Hexagonal LaYNi8B2 from first principles

The starting structure is that of LaYCo8B2 (P6/mmm), with Co replaced by Ni.

VASP relaxed the atoms and the lattice in PBE, with PBE PAW potentials (B, Ni_pv, Y_sv, La), a 520 eV cutoff, Gaussian smearing of 0.1 eV and 6×6×4 k-points along the computed cell's own vectors. The spins are collinear and spin–orbit coupling is left out, so no moment has an orbital part. An atom's moment is the part within a sphere round it, so the atoms' moments needn't add up to the cell's.

Computing times, on virtual CPUs of a shared server
Method | k-points | Work | Runs | Total CPU time
PBE (VASP) | 6×6×4 | 1 cell of 12 atoms, relaxed | 6 | 11 h
A total includes any relaxation, mostly from another method's geometry, and further runs for band edges, spin states, other properties or references, whose cells and meshes can differ.

The PBE formation energy is against the pure elements, each relaxed by the same method, and has no fitted corrections. In a test on known compounds, such values lay typically 0.05 eV per atom from measured enthalpies, and over 0.18 in one case of ten. It doesn't show whether the crystal is stable against other compounds.

The crystal is hexagonal, P6/mmm (No. 191), with a = 5.015 Å, c = 7.001 Å. These and the sites are of the conventional cell, and the computed one has 12 atoms.

Element | Site | Position | Spin moment in PBE (μB)
B | 2d | 1/3, 2/3, 1/2 | 0.00
Ni | 6i | 0, 1/2, 0.2958 | 0.00
Ni | 2c | 1/3, 2/3, 0 | 0.00
Y | 1b | 0, 0, 1/2 | 0.00
La | 1a | 0, 0, 0 | 0.00

Property | Method and value
Net spin moment of the 12-atom cell | PBE gives 0.00 μB
Formation energy | PBE gives −0.472 eV/atom
Volume | PBE gives 12.71 Å³ per atom

In PBE the state given has no atom with a moment of 0.1 μB or more, and no gap or one of under 0.1 eV. Its spins started with sizes of 1.5 μB on Ni. The crystal was first relaxed from a start with parallel spins, and two other patterns of signs were then tried at that geometry. Both ended with much the same moments as the first. An order that wasn't tried may lie lower. The relaxation kept the symmetry of the atoms and their starting spins. Any distortions of under 0.02 Å were then averaged out.